HfZrPbSiO8 (I-4m2)

HfZrPbSiO8 was built from ZrSiO4 (I41/amd) by replacing 50% of the Si by Pb in an ordered pattern, then replacing 50% of the Zr by Hf in an ordered pattern.

PBEsol: plane-wave DFT (Quantum ESPRESSO), gave the structure
HSE06@PBE: hybrid DFT (GPAW), at the PBEsol geometry
MACE-MPA-0+D3(BJ): machine-learned potential, relaxed for itself
mBJ: DFT with a model potential (VASP), at the PBEsol geometry

Computing times, on virtual CPUs of a shared server
Method | k-points | One run
PBEsol (Quantum ESPRESSO) | 5×5×5 | 3.5 min on 2 CPUs
mBJ (VASP) | 5×5×5 | not given
HSE06@PBE (GPAW) | 3×3×3 | not given
MACE-MPA-0+D3(BJ) | n/a | under 1 s on 1 CPU
One run is the wall time to compute the 12-atom cell from scratch, at fixed geometry with those k-points, plus any analysis of its bands, orbitals and charges, which differs between methods.

A machine-learned potential finds that this structure, once disturbed, distorts and gains at least 21 meV per atom. Spin-orbit coupling is left out of the properties listed below, though the crystal holds Pb.

The crystal is tetragonal, I-4m2 (No. 119), with a = 6.747 Å, c = 6.490 Å. Its sites are O 8i (0, 0.195, 0.267), 8i (0.319, 0, 0.077); Pb 2b (0, 0, 1/2); Si 2d (1/2, 0, 1/4); Hf 2a (0, 0, 0); Zr 2c (0, 1/2, 1/4). Hf has 8 O at 2.18 to 2.21 Å; Zr has 8 O at 2.06 to 2.45 Å; Si has 4 O at 1.66 Å.

Property | Method and value
Band gap (eV) | PBEsol gives 2.18, HSE06@PBE gives 3.87, mBJ gives 3.41
Formation energy (eV/atom) | PBEsol gives −2.595, MACE-MPA-0+D3(BJ) gives −2.708
Volume per atom (Å³) | PBEsol gives 12.31, MACE-MPA-0+D3(BJ) gives 12.55
Harmonic-mean electron mass (m_e) | PBEsol gives 0.676, mBJ gives 1.066

In PBEsol the gap is nearly direct; the valence edge is mainly O p; the conduction edge is mainly O p and Pb s.

At 0 K, MACE-MPA-0+D3(BJ) finds it unstable, with imaginary vibration at the zone centre (down to 61i cm⁻¹).